Relaxed structures: BaAlGeF

Films of BaAlGeF with (101) faces were cut to different thicknesses. Each has the bulk's composition, and bare surfaces. The in-plane lattice was held at the bulk's, and all atoms relaxed.

The (101) surface of BaAlGeF (P4/nmm), 3.9 Å film, relaxed in r2SCAN:
8
Lattice="10.7304 0 0 0 4.2339 0 0 0 16.1601" pbc="T T F"
Ge 9.991 2.117 6.897
Ba 1.78 0 7.009
F 3.246 2.117 7.008
Al 8.747 0 7.248
Al 8.409 2.117 8.912
F 3.18 0 9.152
Ba 4.646 2.117 9.151
Ge 7.166 0 9.263

The (101) surface of BaAlGeF (P4/nmm), 3.9 Å film, relaxed in PBEsol:
8
Lattice="10.5282 0 0 0 4.2174 0 0 0 16.1601" pbc="T T F"
Ge 9.777 2.109 6.813
Ba 1.72 0 7.045
F 3.167 2.109 7.016
Al 8.523 0 7.23
Al 8.311 2.109 8.93
F 3.138 0 9.144
Ba 4.585 2.109 9.116
Ge 7.056 0 9.347

The (101) surface of BaAlGeF (P4/nmm), 7.7 Å film, relaxed in r2SCAN:
16
Lattice="10.7304 0 0 0 4.2339 0 0 0 20.0245" pbc="T T F"
Ba 1.899 0 6.635
F 3.226 2.117 6.856
Al 8.97 0 7.434
Ge 10.281 2.117 7.714
Ge 6.68 0 8.367
F 2.685 0 9.005
Al 8.035 2.117 9.092
Ba 4.223 2.117 9.388
Ba 0.481 0 10.637
Al 7.4 0 10.933
F 2.02 2.117 11.02
Ge 8.755 2.117 11.657
Ge 5.155 0 12.31
Al 6.465 2.117 12.59
F 1.479 0 13.169
Ba 2.806 2.117 13.39

The (101) surface of BaAlGeF (P4/nmm), 7.7 Å film, relaxed in PBEsol:
16
Lattice="10.5282 0 0 0 4.2174 0 0 0 20.0245" pbc="T T F"
Ba 1.91 0 6.665
F 3.208 2.109 6.858
Al 8.844 0 7.481
Ge 10.157 2.109 7.774
Ge 6.514 0 8.329
F 2.65 0 9.013
Al 7.914 2.109 9.135
Ba 4.151 2.109 9.417
Ba 0.465 0 10.607
Al 7.23 0 10.889
F 1.966 2.109 11.011
Ge 8.631 2.109 11.696
Ge 4.988 0 12.25
Al 6.301 2.109 12.543
F 1.409 0 13.167
Ba 2.707 2.109 13.36

The (101) surface of BaAlGeF (P4/nmm), 11.6 Å film, relaxed in r2SCAN:
24
Lattice="10.7304 0 0 0 4.2339 0 0 0 23.8889" pbc="T T F"
Ba 1.909 0 6.569
F 3.221 2.117 6.825
Al 8.903 0 7.398
Ge 10.221 2.117 7.604
Ge 6.67 0 8.463
F 2.667 0 8.933
Al 8.053 2.117 9.134
Ba 4.181 2.117 9.446
Ba 0.434 0 10.444
F 1.916 2.117 10.909
Al 7.304 0 11.02
Ge 8.701 2.117 11.68
Ge 5.012 0 12.209
Al 6.41 2.117 12.869
F 1.068 0 12.98
Ba 2.55 2.117 13.445
Ba 9.532 0 14.443
Al 5.661 0 14.755
F 0.317 2.117 14.956
Ge 7.044 2.117 15.426
Ge 3.493 0 16.285
Al 4.81 2.117 16.491
F 10.493 0 17.064
Ba 1.074 2.117 17.32

The (101) surface of BaAlGeF (P4/nmm), 11.6 Å film, relaxed in PBEsol:
24
Lattice="10.5282 0 0 0 4.2174 0 0 0 23.8889" pbc="T T F"
Ba 1.953 0 6.617
F 3.232 2.109 6.857
Al 8.789 0 7.423
Ge 10.113 2.109 7.648
Ge 6.535 0 8.457
F 2.66 0 8.964
Al 7.939 2.109 9.161
Ba 4.141 2.109 9.496
Ba 0.443 0 10.447
F 1.891 2.109 10.919
Al 7.171 0 11.019
Ge 8.59 2.109 11.702
Ge 4.866 0 12.187
Al 6.284 2.109 12.87
F 1.036 0 12.97
Ba 2.485 2.109 13.442
Ba 9.315 0 14.393
Al 5.516 0 14.728
F 0.267 2.109 14.925
Ge 6.92 2.109 15.432
Ge 3.343 0 16.24
Al 4.666 2.109 16.466
F 10.224 0 17.032
Ba 0.974 2.109 17.272

The (101) surface of BaAlGeF (P4/nmm), 15.5 Å film, relaxed in r2SCAN:
32
Lattice="10.7304 0 0 0 4.2339 0 0 0 27.7533" pbc="T T F"
Ba 1.894 0 6.561
F 3.196 2.117 6.834
Al 8.865 0 7.379
Ge 10.179 2.117 7.574
Ge 6.624 0 8.437
F 2.659 0 8.926
Al 8.007 2.117 9.102
Ba 4.163 2.117 9.463
Ba 0.426 0 10.408
F 1.907 2.117 10.895
Al 7.26 0 10.998
Ge 8.668 2.117 11.627
Ge 5.011 0 12.27
F 1.046 0 12.914
Al 6.422 2.117 12.922
Ba 2.503 2.117 13.48
Ba 9.489 0 14.273
Al 5.571 0 14.832
F 0.216 2.117 14.84
Ge 6.981 2.117 15.484
Ge 3.324 0 16.127
Al 4.732 2.117 16.755
F 10.086 0 16.858
Ba 0.836 2.117 17.345
Ba 7.83 0 18.29
Al 3.985 0 18.651
F 9.333 2.117 18.827
Ge 5.368 2.117 19.316
Ge 1.814 0 20.179
Al 3.127 2.117 20.374
F 8.797 0 20.92
Ba 10.098 2.117 21.193

The (101) surface of BaAlGeF (P4/nmm), 15.5 Å film, relaxed in PBEsol:
32
Lattice="10.5282 0 0 0 4.2174 0 0 0 27.7533" pbc="T T F"
Ba 1.965 0 6.631
F 3.232 2.109 6.89
Al 8.773 0 7.405
Ge 10.098 2.109 7.636
Ge 6.515 0 8.442
F 2.676 0 8.981
Al 7.913 2.109 9.132
Ba 4.145 2.109 9.534
Ba 0.451 0 10.432
F 1.9 2.109 10.925
Al 7.155 0 11.009
Ge 8.572 2.109 11.658
Ge 4.889 0 12.262
F 1.04 0 12.923
Al 6.309 2.109 12.926
Ba 2.465 2.109 13.492
Ba 9.301 0 14.262
Al 5.457 0 14.827
F 0.198 2.109 14.83
Ge 6.877 2.109 15.492
Ge 3.194 0 16.095
Al 4.611 2.109 16.744
F 9.866 0 16.829
Ba 0.787 2.109 17.321
Ba 7.622 0 18.219
Al 3.853 0 18.621
F 9.09 2.109 18.772
Ge 5.251 2.109 19.311
Ge 1.669 0 20.118
Al 2.994 2.109 20.349
F 8.534 0 20.863
Ba 9.801 2.109 21.122
